Relaxed structures: Nb2PdSi2

Films of Nb2PdSi2 were cut with (100) or (101) faces. Each has the bulk's composition, and bare surfaces. Indices refer to the conventional cell of the ordered crystal (P4/mbm). The in-plane lattice was held at the bulk's, and all atoms relaxed.

Nb2PdSi2 (P4/mbm), relaxed in PBEsol:
{"group": "P4/mbm", "cell": {"a": 6.377, "c": 3.667}, "sites": [["Nb", "4g", 0.1722, 0.6722, 0], ["Pd", "2b", 0, 0, 0.5], ["Si", "4h", 0.1296, 0.3704, 0.5]]}

The (100) surface of Nb2PdSi2 (P4/mbm), 12.8 Å film, relaxed in r2SCAN:
20
Lattice="6.4148 0 0 0 3.6788 0 0 0 24.7618" pbc="T T F"
Nb 5.386 0 6.648
Si 0.87 1.839 6.646
Pd 3.114 1.839 7.689
Si 5.543 1.839 8.346
Nb 1.062 0 8.655
Nb 4.349 0 9.711
Si 2.38 1.839 9.972
Pd 0.009 1.839 10.762
Si 4.044 1.839 11.613
Nb 2.109 0 11.877
Nb 5.316 0 12.884
Si 0.836 1.839 13.149
Pd 3.217 1.839 14
Si 5.587 1.839 14.79
Nb 1.142 0 15.051
Nb 4.27 0 16.107
Si 2.335 1.839 16.416
Pd 6.322 1.839 17.072
Nb 2.179 0 18.114
Si 4.078 1.839 18.116

The (100) surface of Nb2PdSi2 (P4/mbm), 12.8 Å film, relaxed in PBEsol:
20
Lattice="6.3773 0 0 0 3.6673 0 0 0 24.7618" pbc="T T F"
Nb 5.303 0 6.706
Si 0.859 1.834 6.678
Pd 3.118 1.834 7.698
Si 5.539 1.834 8.392
Nb 1.077 0 8.682
Nb 4.308 0 9.704
Si 2.365 1.834 9.978
Pd 0.005 1.834 10.77
Si 4.024 1.834 11.619
Nb 2.1 0 11.881
Nb 5.288 0 12.881
Si 0.836 1.834 13.143
Pd 3.194 1.834 13.992
Si 5.554 1.834 14.784
Nb 1.119 0 15.058
Nb 4.266 0 16.079
Si 2.351 1.834 16.37
Pd 6.307 1.834 17.064
Nb 2.114 0 18.056
Si 4.047 1.834 18.084

The (101) surface of Nb2PdSi2 (P4/mbm), 12.7 Å film, relaxed in r2SCAN:
40
Lattice="6.4148 0 0 0 7.3948 0 0 0 25.2218" pbc="T T F"
Si 0.903 1.063 6.66
Nb 4.291 4.782 6.72
Pd 3.194 1.748 7.282
Si 5.585 2.519 7.264
Nb 2.174 6.509 7.695
Si 2.286 3.887 8.013
Nb 5.314 7.246 8.028
Pd 0.039 4.568 8.597
Si 4.004 5.289 9.111
Nb 1.058 1.924 9.257
Nb 4.346 2.766 9.613
Si 0.798 6.674 9.791
Pd 3.237 0.027 10.229
Si 5.568 0.73 10.617
Nb 2.081 4.646 10.724
Nb 5.319 5.547 11.269
Si 2.401 2.081 11.403
Pd 6.39 2.813 11.86
Si 4.049 3.517 12.222
Nb 1.109 0.07 12.33
Nb 4.317 0.914 12.892
Si 0.842 4.863 12.999
Pd 3.183 5.567 13.362
Si 5.609 6.299 13.819
Nb 2.111 2.832 13.953
Nb 5.288 3.733 14.497
Si 2.361 0.255 14.605
Pd 0.03 0.958 14.993
Si 4.006 1.705 15.431
Nb 1.139 5.613 15.609
Nb 4.265 6.455 15.964
Si 0.797 3.09 16.111
Pd 3.246 3.811 16.625
Nb 2.107 1.134 17.194
Si 5.493 4.493 17.209
Nb 5.381 1.871 17.526
Pd 6.402 6.631 17.94
Si 2.378 5.86 17.958
Nb 1.084 3.598 18.501
Si 4.111 7.316 18.561

The (101) surface of Nb2PdSi2 (P4/mbm), 12.7 Å film, relaxed in PBEsol:
40
Lattice="6.3773 0 0 0 7.3566 0 0 0 25.2218" pbc="T T F"
Si 0.901 1.064 6.683
Nb 4.268 4.778 6.749
Pd 3.18 1.742 7.289
Si 5.548 2.527 7.287
Nb 2.176 6.484 7.708
Si 2.263 3.864 8.01
Nb 5.276 7.23 8.051
Pd 0.035 4.556 8.624
Si 3.983 5.273 9.133
Nb 1.058 1.917 9.266
Nb 4.311 2.759 9.623
Si 0.799 6.644 9.798
Pd 3.214 0.03 10.241
Si 5.533 0.737 10.625
Nb 2.072 4.628 10.737
Nb 5.288 5.525 11.278
Si 2.383 2.071 11.405
Pd 6.355 2.798 11.856
Si 4.029 3.502 12.224
Nb 1.101 0.069 12.333
Nb 4.29 0.91 12.889
Si 0.84 4.834 12.997
Pd 3.166 5.538 13.366
Si 5.572 6.265 13.816
Nb 2.099 2.811 13.943
Nb 5.261 3.708 14.485
Si 2.345 0.242 14.597
Pd 0.025 0.949 14.981
Si 3.987 1.692 15.424
Nb 1.122 5.577 15.599
Nb 4.247 6.419 15.955
Si 0.795 3.064 16.088
Pd 3.224 3.781 16.597
Nb 2.087 1.106 17.171
Si 5.451 4.472 17.211
Nb 5.364 1.852 17.514
Si 2.36 5.809 17.934
Pd 6.368 6.594 17.933
Nb 1.08 3.558 18.473
Si 4.09 7.272 18.539
